Relaxed structures: AlAs

In AlAs, every As atom was replaced by N, P or Sb. Each began in the structure of AlAs, and the atoms and the lattice relaxed within its symmetry.

AlAs (F-43m), relaxed in SCAN (VASP):
{"group": "F-43m", "cell": {"a": 5.672}, "sites": [["Al", "4a", 0, 0, 0], ["As", "4d", 0.25, 0.25, 0.75]]}

AlN (F-43m), relaxed in PBEsol (VASP):
{"group": "F-43m", "cell": {"a": 4.378}, "sites": [["Al", "4a", 0, 0, 0], ["N", "4d", 0.25, 0.25, 0.75]]}

AlN (F-43m), relaxed in SCAN (VASP):
{"group": "F-43m", "cell": {"a": 4.364}, "sites": [["Al", "4a", 0, 0, 0], ["N", "4d", 0.25, 0.25, 0.75]]}

AlP (F-43m), relaxed in SCAN (VASP):
{"group": "F-43m", "cell": {"a": 5.467}, "sites": [["Al", "4a", 0, 0, 0], ["P", "4d", 0.25, 0.25, 0.75]]}

AlSb (F-43m), relaxed in PBEsol (VASP):
{"group": "F-43m", "cell": {"a": 6.169}, "sites": [["Al", "4a", 0, 0, 0], ["Sb", "4d", 0.25, 0.25, 0.75]]}

AlSb (F-43m), relaxed in SCAN (VASP):
{"group": "F-43m", "cell": {"a": 6.173}, "sites": [["Al", "4a", 0, 0, 0], ["Sb", "4d", 0.25, 0.25, 0.75]]}

AlP (F-43m), held on the lattice of AlAs, relaxed in PBEsol (VASP):
{"group": "F-43m", "cell": {"a": 5.682}, "sites": [["Al", "4a", 0, 0, 0], ["P", "4d", 0.25, 0.25, 0.75]]}

AlP (F-43m), held on the lattice of AlAs, relaxed in LDA (GPAW):
{"group": "F-43m", "cell": {"a": 5.636}, "sites": [["Al", "4a", 0, 0, 0], ["P", "4d", 0.25, 0.25, 0.75]]}

AlP (F-43m), held on the lattice of AlAs, relaxed in SCAN (VASP):
{"group": "F-43m", "cell": {"a": 5.672}, "sites": [["Al", "4a", 0, 0, 0], ["P", "4d", 0.25, 0.25, 0.75]]}
